Relaxed structures: Sr2MgAu4Ge3

In Sr2MgAu4Ge3, one Au atom in 16 (site 1 of 3) was replaced by Ni or Ag. All runs used one cell of 40 atoms, in which the atoms and the lattice relaxed.

Sr2MgAu4Ge3 (P-4m2), relaxed in r2SCAN:
{"group": "P-4m2", "cell": {"a": 4.465, "c": 10.899}, "sites": [["Au", "1c", 0.5, 0.5, 0.5], ["Au", "1d", 0, 0, 0.5], ["Au", "2g", 0, 0.5, 0.8641], ["Ge", "1b", 0.5, 0.5, 0], ["Ge", "2g", 0, 0.5, 0.6303], ["Mg", "1a", 0, 0, 0], ["Sr", "2g", 0, 0.5, 0.2619]]}

Sr2MgAu4Ge3 (P-4m2), relaxed in PBEsol:
{"group": "P-4m2", "cell": {"a": 4.434, "c": 10.826}, "sites": [["Au", "1c", 0.5, 0.5, 0.5], ["Au", "1d", 0, 0, 0.5], ["Au", "2g", 0, 0.5, 0.8635], ["Ge", "1b", 0.5, 0.5, 0], ["Ge", "2g", 0, 0.5, 0.63], ["Mg", "1a", 0, 0, 0], ["Sr", "2g", 0, 0.5, 0.2615]]}

Sr2MgAu4Ge3 (P-4m2), relaxed in HSE06:
{"group": "P-4m2", "cell": {"a": 4.48, "c": 10.896}, "sites": [["Au", "1c", 0.5, 0.5, 0.5], ["Au", "1d", 0, 0, 0.5], ["Au", "2g", 0, 0.5, 0.8642], ["Ge", "1b", 0.5, 0.5, 0], ["Ge", "2g", 0, 0.5, 0.6299], ["Mg", "1a", 0, 0, 0], ["Sr", "2g", 0, 0.5, 0.262]]}

Sr2MgAu4Ge3 (P-4m2), relaxed in HISS:
{"group": "P-4m2", "cell": {"a": 4.466, "c": 10.874}, "sites": [["Au", "1c", 0.5, 0.5, 0.5], ["Au", "1d", 0, 0, 0.5], ["Au", "2g", 0, 0.5, 0.8639], ["Ge", "1b", 0.5, 0.5, 0], ["Ge", "2g", 0, 0.5, 0.63], ["Mg", "1a", 0, 0, 0], ["Sr", "2g", 0, 0.5, 0.2624]]}

Ni substituting for Au (site 1 of 3) in Sr2MgAu4Ge3 (P-4m2), 1 in 16, relaxed in r2SCAN:
{"group": "I-4m2", "cell": {"a": 8.882, "c": 21.779}, "sites": [["Au", "2d", 0, 0.5, 0.75], ["Au", "4e", 0, 0, 0.2508], ["Au", "8h", 0.2471, 0.2529, 0.25], ["Au", "8i", 0, 0.2485, 0.0708], ["Au", "8i", 0, 0.2514, 0.5676], ["Ge", "2a", 0, 0, 0], ["Ge", "2b", 0, 0, 0.5], ["Ge", "4f", 0, 0.5, 0.0001], ["Ge", "8i", 0, 0.2525, 0.6847], ["Ge", "8i", 0, 0.2722, 0.1882], ["Mg", "8g", 0.2472, 0.2472, 0], ["Ni", "2c", 0, 0.5, 0.25], ["Sr", "8i", 0, 0.2449, 0.8673], ["Sr", "8i", 0, 0.2466, 0.37]]}

Ni substituting for Au (site 1 of 3) in Sr2MgAu4Ge3 (P-4m2), 1 in 16, relaxed in PBEsol:
{"group": "I-4m2", "cell": {"a": 8.817, "c": 21.644}, "sites": [["Au", "2d", 0, 0.5, 0.75], ["Au", "4e", 0, 0, 0.2494], ["Au", "8h", 0.2479, 0.2521, 0.25], ["Au", "8i", 0, 0.2486, 0.0711], ["Au", "8i", 0, 0.2511, 0.568], ["Ge", "2a", 0, 0, 0], ["Ge", "2b", 0, 0, 0.5], ["Ge", "4f", 0, 0.5, 0.0003], ["Ge", "8i", 0, 0.2516, 0.6849], ["Ge", "8i", 0, 0.2713, 0.1883], ["Mg", "8g", 0.2473, 0.2473, 0], ["Ni", "2c", 0, 0.5, 0.25], ["Sr", "8i", 0, 0.2455, 0.8678], ["Sr", "8i", 0, 0.247, 0.3698]]}

Ni substituting for Au (site 1 of 3) in Sr2MgAu4Ge3 (P-4m2), 1 in 16, relaxed in HSE06:
{"group": "I-4m2", "cell": {"a": 8.919, "c": 21.739}, "sites": [["Au", "2d", 0, 0.5, 0.75], ["Au", "4e", 0, 0, 0.2508], ["Au", "8h", 0.2485, 0.2515, 0.25], ["Au", "8i", 0, 0.2485, 0.0711], ["Au", "8i", 0, 0.2512, 0.5673], ["Ge", "2a", 0, 0, 0], ["Ge", "2b", 0, 0, 0.5], ["Ge", "4f", 0, 0.5, 0.0003], ["Ge", "8i", 0, 0.2528, 0.6846], ["Ge", "8i", 0, 0.2729, 0.1891], ["Mg", "8g", 0.2469, 0.2469, 0], ["Ni", "2c", 0, 0.5, 0.25], ["Sr", "8i", 0, 0.245, 0.8674], ["Sr", "8i", 0, 0.2468, 0.3696]]}

Ni substituting for Au (site 1 of 3) in Sr2MgAu4Ge3 (P-4m2), 1 in 16, relaxed in HISS:
{"group": "I-4m2", "cell": {"a": 8.89, "c": 21.693}, "sites": [["Au", "2d", 0, 0.5, 0.75], ["Au", "4e", 0, 0, 0.2511], ["Au", "8h", 0.2485, 0.2515, 0.25], ["Au", "8i", 0, 0.2485, 0.0713], ["Au", "8i", 0, 0.2513, 0.5674], ["Ge", "2a", 0, 0, 0], ["Ge", "2b", 0, 0, 0.5], ["Ge", "4f", 0, 0.5, 0.0002], ["Ge", "8i", 0, 0.253, 0.6846], ["Ge", "8i", 0, 0.2735, 0.1892], ["Mg", "8g", 0.2468, 0.2468, 0], ["Ni", "2c", 0, 0.5, 0.25], ["Sr", "8i", 0, 0.2448, 0.8672], ["Sr", "8i", 0, 0.2468, 0.3694]]}

Ag substituting for Au (site 1 of 3) in Sr2MgAu4Ge3 (P-4m2), 1 in 16, relaxed in r2SCAN:
{"group": "I-4m2", "cell": {"a": 8.921, "c": 21.854}, "sites": [["Ag", "2c", 0, 0.5, 0.25], ["Au", "2d", 0, 0.5, 0.75], ["Au", "4e", 0, 0, 0.2487], ["Au", "8h", 0.2435, 0.2565, 0.25], ["Au", "8i", 0, 0.2495, 0.5693], ["Au", "8i", 0, 0.2505, 0.0667], ["Ge", "2a", 0, 0, 0], ["Ge", "2b", 0, 0, 0.5], ["Ge", "4f", 0, 0.5, 0.5009], ["Ge", "8i", 0, 0.2468, 0.1829], ["Ge", "8i", 0, 0.2497, 0.6864], ["Mg", "8g", 0.2481, 0.2481, 0.5], ["Sr", "8i", 0, 0.249, 0.3695], ["Sr", "8i", 0, 0.251, 0.8689]]}

Ag substituting for Au (site 1 of 3) in Sr2MgAu4Ge3 (P-4m2), 1 in 16, relaxed in PBEsol:
{"group": "I-4m2", "cell": {"a": 8.86, "c": 21.697}, "sites": [["Ag", "2c", 0, 0.5, 0.25], ["Au", "2d", 0, 0.5, 0.75], ["Au", "4e", 0, 0, 0.2488], ["Au", "8h", 0.2449, 0.2551, 0.25], ["Au", "8i", 0, 0.2495, 0.5694], ["Au", "8i", 0, 0.2504, 0.0672], ["Ge", "2a", 0, 0, 0], ["Ge", "2b", 0, 0, 0.5], ["Ge", "4f", 0, 0.5, 0.5009], ["Ge", "8i", 0, 0.248, 0.1834], ["Ge", "8i", 0, 0.2497, 0.6864], ["Mg", "8g", 0.2484, 0.2484, 0.5], ["Sr", "8i", 0, 0.2491, 0.3696], ["Sr", "8i", 0, 0.2506, 0.8691]]}

Ag substituting for Au (site 1 of 3) in Sr2MgAu4Ge3 (P-4m2), 1 in 16, relaxed in HSE06:
{"group": "I-4m2", "cell": {"a": 8.955, "c": 21.836}, "sites": [["Ag", "2c", 0, 0.5, 0.25], ["Au", "2d", 0, 0.5, 0.75], ["Au", "4e", 0, 0, 0.249], ["Au", "8h", 0.2444, 0.2556, 0.25], ["Au", "8i", 0, 0.2495, 0.5692], ["Au", "8i", 0, 0.2504, 0.0666], ["Ge", "2a", 0, 0, 0], ["Ge", "2b", 0, 0, 0.5], ["Ge", "4f", 0, 0.5, 0.5009], ["Ge", "8i", 0, 0.2462, 0.1832], ["Ge", "8i", 0, 0.2498, 0.6865], ["Mg", "8g", 0.2482, 0.2482, 0.5], ["Sr", "8i", 0, 0.2492, 0.3694], ["Sr", "8i", 0, 0.2509, 0.8689]]}

Ag substituting for Au (site 1 of 3) in Sr2MgAu4Ge3 (P-4m2), 1 in 16, relaxed in HISS:
{"group": "I-4m2", "cell": {"a": 8.929, "c": 21.784}, "sites": [["Ag", "2c", 0, 0.5, 0.25], ["Au", "2d", 0, 0.5, 0.75], ["Au", "4e", 0, 0, 0.2491], ["Au", "8h", 0.2443, 0.2557, 0.25], ["Au", "8i", 0, 0.2496, 0.5692], ["Au", "8i", 0, 0.2505, 0.0668], ["Ge", "2a", 0, 0, 0], ["Ge", "2b", 0, 0, 0.5], ["Ge", "4f", 0, 0.5, 0.5008], ["Ge", "8i", 0, 0.2456, 0.1832], ["Ge", "8i", 0, 0.2498, 0.6864], ["Mg", "8g", 0.2482, 0.2482, 0.5], ["Sr", "8i", 0, 0.2493, 0.3692], ["Sr", "8i", 0, 0.2511, 0.8686]]}
